Relaxed structures: SiC

In SiC, one Si atom in 18 (site 1 of 2) was replaced by Al, Ga or In. All runs used one cell of 36 atoms, in which the atoms and the lattice relaxed.

Al substituting for Si (site 1 of 2) in SiC (P-6m2), 1 in 18, spin-polarized, relaxed in rev-vdW-DF2 (VASP):
{"group": "R3m", "cell": {"a": 9.337, "c": 19.549}, "sites": [["Al", "3a", 0, 0, 0.1685], ["C", "3a", 0, 0, 0.0028], ["C", "3a", 0, 0, 0.3317], ["C", "3a", 0, 0, 0.6644], ["C", "9b", 0.1007, 0.5504, 0.8342], ["C", "9b", 0.1109, 0.5555, 0.1661], ["C", "9b", 0.1111, 0.2222, 0.8332], ["C", "18c", 0.0002, 0.3334, 0.6667], ["Si", "3a", 0, 0, 0.5], ["Si", "3a", 0, 0, 0.833], ["Si", "9b", 0.2221, 0.4442, 0.9998], ["Si", "9b", 0.2221, 0.1111, 0.0013], ["Si", "9b", 0.2221, 0.4443, 0.3319], ["Si", "18c", 0.0003, 0.3322, 0.5]]}

Ga substituting for Si (site 1 of 2) in SiC (P-6m2), 1 in 18, spin-polarized, relaxed in rev-vdW-DF2 (VASP):
{"group": "R3m", "cell": {"a": 9.338, "c": 19.799}, "sites": [["C", "3a", 0, 0, 0.0004], ["C", "3a", 0, 0, 0.3348], ["C", "3a", 0, 0, 0.6646], ["C", "9b", 0.0996, 0.5498, 0.8337], ["C", "9b", 0.111, 0.5555, 0.1666], ["C", "9b", 0.111, 0.2221, 0.8333], ["C", "18c", 0.0001, 0.3334, 0.6666], ["Ga", "3a", 0, 0, 0.167], ["Si", "3a", 0, 0, 0.4999], ["Si", "3a", 0, 0, 0.8334], ["Si", "9b", 0.2221, 0.111, 0.0003], ["Si", "9b", 0.2222, 0.4443, 0.3321], ["Si", "9b", 0.2222, 0.4444, 0.0007], ["Si", "18c", 0.0007, 0.3351, 0.1667]]}

In substituting for Si (site 1 of 2) in SiC (P-6m2), 1 in 18, relaxed in rev-vdW-DF2 (VASP):
{"group": "R3m", "cell": {"a": 9.359, "c": 20.101}, "sites": [["C", "3a", 0, 0, 0.0014], ["C", "3a", 0, 0, 0.3298], ["C", "3a", 0, 0, 0.6581], ["C", "9b", 0.0884, 0.5442, 0.8386], ["C", "9b", 0.1109, 0.2218, 0.8305], ["C", "9b", 0.1109, 0.2219, 0.4912], ["C", "18c", 0.0004, 0.3333, 0.6676], ["In", "3a", 0, 0, 0.2034], ["Si", "3a", 0, 0, 0.4954], ["Si", "3a", 0, 0, 0.8303], ["Si", "9b", 0.221, 0.4419, 0.0028], ["Si", "9b", 0.2213, 0.1106, 0.0014], ["Si", "9b", 0.2221, 0.4441, 0.329], ["Si", "18c", 0.0002, 0.3362, 0.1621]]}
